Trigonal Hf3Co4Zn from first principles

Hf3Co4Zn was built from Ti3Co4Zn (R-3m) by replacing Ti by Cr, then replacing Cr by Hf.

Method
Structure relaxed by r2SCAN in our DFT code. Relaxed separately: the hybrid HSE06 (our DFT code) and PBEsol (our DFT code).

Computing times, on virtual CPUs of a shared AMD EPYC server
Method | k-points | One run
r2SCAN (our DFT code) | 11×11×11 | 2.3 min on 2 CPUs
PBEsol (our DFT code) | 11×11×11 | 89 s on 2 CPUs
r2SCAN+rVV10 (our DFT code) | 11×11×11 | 80 s on 2 CPUs
HSE06 (our DFT code) | 9×9×9 | 83 s on 16 CPUs
PBEsol+DMFT (w2dynamics) | 10×10×10 | not given
One run is the wall time to compute the 8-atom cell from scratch, at fixed geometry with those k-points, plus any analysis of its bands, orbitals and charges, which differs between methods. DMFT's k-points and times are for primitive cells, which can have fewer atoms, and one run covers its bands and all the iterations of its loop.

r2SCAN tends to overstate a metal's moments. HSE06 tends to make a metal's bands too wide and its moments too large, so a GGA is often nearer to measurement. The density of states is a broadened average over interpolated bands, and can be 20% or more from the value at the Fermi level itself. The spins were started parallel, and another order may lie lower.

Structure
data_Hf3Co4Zn
_symmetry_space_group_name_H-M 'R-3m'
_symmetry_Int_Tables_number 166
_cell_length_a 4.349
_cell_length_b 4.349
_cell_length_c 21.427
_cell_angle_alpha 90
_cell_angle_beta 90
_cell_angle_gamma 120
loop_
_atom_site_label
_atom_site_fract_x
_atom_site_fract_y
_atom_site_fract_z
Hf1 0 0 0
Hf2 0 0 0.2432
Co1 0 0 0.1225
Co2 0 0 0.3738
Zn1 0 0 0.5

Properties
Formation energy (eV/atom): r2SCAN gives −0.339, PBEsol gives −0.364
Spin moment per atom (μB): r2SCAN gives 0.27, HSE06 gives 0.41, PBEsol gives 0.23
Volume per atom (Å³): r2SCAN gives 14.63, PBEsol gives 14.16
Bulk modulus (GPa): PBEsol gives 173
Density of states at E_F (states/eV per atom): r2SCAN gives 0.35, HSE06 gives 0.49, PBEsol gives 0.55
Shear modulus (GPa): PBEsol gives 67

It has no band gap in r2SCAN. It has none in HSE06 either. Local-orbital LDA in the program SIESTA disagrees on the density of states at E_F, giving 0.78 states/eV per atom. Dynamical mean-field theory (PBEsol+DMFT in w2dynamics; U = 7.3 eV and J = 0.88 eV on Co d) describes the paramagnet at 600 K. Such results depend on U and J. The paramagnet is a Fermi liquid. It has a mass enhancement of 1.7 and no large unscreened d moment.

Stability
At 0 K, r2SCAN finds no imaginary vibration at the zone centre.